Computed properties of Be4TeO3 (P-43m)

This crystal was built from BeTe (F-43m) by replacing 75% of the Te by O in an ordered pattern.

Our DFT code relaxed the cell in r2SCAN, with our DFT code's soft PAW datasets, plane waves to 500 eV, Gaussian smearing of 0.1 eV. That geometry also served for the hybrid HSE06 (our DFT code) and RPA@r2SCAN (VASP). A copy was also relaxed with PBEsol (our DFT code).

Computing times, on virtual CPUs of a shared AMD EPYC server
Method | k-points | One run
r2SCAN (our DFT code) | 7×7×7 | 17 s on 1 CPU
r2SCAN (VASP) | 7×7×7 | not given
PBEsol (our DFT code) | 7×7×7 | 12 s on 1 CPU
rMS-RPBEl (VASP) | 7×7×7 | not given
r2SCAN+D3(BJ) (GPAW) | 7×7×7 | not given
HSE06 (our DFT code) | 7×7×7 | 72 s on 2 CPUs
RPA@r2SCAN (VASP) | n/a | not given
One run is the wall time to compute the 8-atom cell from scratch, at fixed geometry with those k-points, plus any analysis of its bands, orbitals and charges, which differs between methods. The RPA's time for a cell covers about twenty starts of its program, on the primitive cell and several k-meshes, which count as one run.

A machine-learned potential finds that this structure, once disturbed, distorts and gains at least 405 meV per atom. Spin-orbit coupling is left out of the properties listed below, though the crystal holds Te. The RPA's numerical error is about 5 meV per atom in a crystal with a clear gap and 15 in one without, or at times three times that, so it doesn't resolve smaller differences. The density of states is a broadened average over interpolated bands, and can be 20% or more from the value at the Fermi level itself.

The crystal is cubic (P-43m). Its primitive cell in extended XYZ format, in Å:
8
Lattice="0 -4.3647 0 -4.3647 0 0 0 0 -4.3647" pbc="T T T"
Be -0.159 -4.205 -0.159
Be -2.023 -4.205 -2.023
Be -0.159 -2.342 -2.023
Be -2.023 -2.342 -0.159
O -1.091 -1.091 -1.091
O -1.091 -3.274 -3.274
O -3.274 -3.274 -1.091
Te -3.274 -1.091 -3.274

Property | Method and value
Band gap (eV) | r2SCAN gives 0.18, HSE06 gives 0.65, PBEsol gives 0.00
Formation energy (eV/atom) | r2SCAN gives −1.545, PBEsol gives −1.467, RPA@r2SCAN gives −1.648
Volume per atom (Å³) | r2SCAN gives 10.39, PBEsol gives 10.25
Density of states within 0.4 eV of E_F (states/eV per atom) | PBEsol gives 0.18

The r2SCAN gap is so narrow that the bands may be crossed or inverted.

At 0 K, PBEsol finds it unstable against strain.